Relaxed structures: Co3Se4

Films of Co3Se4 with (001) faces were cut to different thicknesses. Each has the bulk's composition, and bare surfaces. The in-plane lattice was held at the bulk's, and all atoms relaxed.

Co3Se4 (C2/m), spin-polarized, relaxed in PBE (Quantum ESPRESSO):
{"group": "C2/m", "cell": {"a": 11.838, "b": 3.553, "c": 6.144, "beta": 119.04}, "sites": [["Co", "2b", 0, 0.5, 0], ["Co", "4i", 0.2371, 0, 0.7177], ["Se", "4i", 0.1225, 0.5, 0.4541], ["Se", "4i", 0.1335, 0, 0.976]]}

The (001) surface of Co3Se4 (C2/m), 5.4 Å film, spin-polarized, relaxed in PBE (Quantum ESPRESSO):
7
Lattice="6.1819 0.0078 0 -1.0244 3.4004 0 0 0 17.8856" pbc="T T F"
Se 2.019 0.608 6.708
Se 3.646 2.953 8.16
Co 0.572 0.172 8.322
Co 2.788 0.84 8.943
Co 5.004 1.507 9.564
Se 0.906 2.127 9.725
Se 3.557 1.071 11.178

The (001) surface of Co3Se4 (C2/m), 10.7 Å film, spin-polarized, relaxed in PBE (Quantum ESPRESSO):
14
Lattice="6.1819 0.0078 0 -1.0244 3.4004 0 0 0 23.2545" pbc="T T F"
Se 2.564 0.772 6.607
Co 0.694 0.209 7.7
Se 3.829 3.008 8.723
Co 2.841 0.856 8.965
Se 0.664 2.055 9.089
Co 4.942 1.489 10.451
Se 2.87 0.865 11.399
Se 4.982 3.355 11.856
Co 2.91 2.731 12.803
Se 1.006 2.157 14.166
Co 5.011 3.364 14.29
Se 4.022 1.212 14.531
Co 2.001 0.603 15.555
Se 0.13 0.039 16.648

The (001) surface of Co3Se4 (C2/m), 16.1 Å film, spin-polarized, relaxed in PBE (Quantum ESPRESSO):
21
Lattice="6.1819 0.0078 0 -1.0244 3.4004 0 0 0 28.6234" pbc="T T F"
Se 2.535 0.764 6.602
Co 0.672 0.202 7.706
Se 3.807 3.001 8.716
Co 2.824 0.851 8.962
Se 0.643 2.048 9.092
Co 4.928 1.484 10.45
Se 2.848 0.858 11.387
Se 4.965 3.35 11.859
Co 2.892 2.726 12.796
Se 0.974 2.148 14.184
Co 5.064 3.38 14.312
Se 3.997 1.204 14.44
Co 2.078 0.626 15.827
Se 0.006 0.002 16.764
Se 2.122 2.494 17.237
Co 0.043 1.867 18.173
Se 4.327 1.304 19.531
Co 2.146 2.501 19.661
Se 1.163 0.35 19.908
Co 4.299 3.149 20.917
Se 2.435 2.588 22.021
